Relaxed structures: Sr2ZrTiO6

Hydrostatic pressure was applied to Sr2ZrTiO6. The atoms and the lattice relaxed at each pressure.

Sr2ZrTiO6 (I4/m), relaxed in PBE (GPAW):
{"group": "I4/m", "cell": {"a": 5.683, "c": 8.152}, "sites": [["O", "4e", 0, 0, 0.2436], ["O", "8h", 0.2008, 0.2854, 0], ["Sr", "4d", 0, 0.5, 0.25], ["Ti", "2a", 0, 0, 0], ["Zr", "2b", 0, 0, 0.5]]}

Sr2ZrTiO6 (I4/m), at 2 GPa, relaxed in PBE (GPAW):
{"group": "I4/m", "cell": {"a": 5.656, "c": 8.126}, "sites": [["O", "4e", 0, 0, 0.2436], ["O", "8h", 0.1993, 0.2868, 0], ["Sr", "4d", 0, 0.5, 0.25], ["Ti", "2a", 0, 0, 0], ["Zr", "2b", 0, 0, 0.5]]}

Sr2ZrTiO6 (I4/m), at 4 GPa, relaxed in PBE (GPAW):
{"group": "I4/m", "cell": {"a": 5.631, "c": 8.103}, "sites": [["O", "4e", 0, 0, 0.2436], ["O", "8h", 0.1979, 0.2881, 0], ["Sr", "4d", 0, 0.5, 0.25], ["Ti", "2a", 0, 0, 0], ["Zr", "2b", 0, 0, 0.5]]}

Sr2ZrTiO6 (I4/m), at 6 GPa, relaxed in PBE (GPAW):
{"group": "I4/m", "cell": {"a": 5.607, "c": 8.08}, "sites": [["O", "4e", 0, 0, 0.2436], ["O", "8h", 0.1966, 0.2893, 0], ["Sr", "4d", 0, 0.5, 0.25], ["Ti", "2a", 0, 0, 0], ["Zr", "2b", 0, 0, 0.5]]}

Sr2ZrTiO6 (I4/m), at 8 GPa, relaxed in PBE (GPAW):
{"group": "I4/m", "cell": {"a": 5.583, "c": 8.059}, "sites": [["O", "4e", 0, 0, 0.2436], ["O", "8h", 0.1953, 0.2905, 0], ["Sr", "4d", 0, 0.5, 0.25], ["Ti", "2a", 0, 0, 0], ["Zr", "2b", 0, 0, 0.5]]}
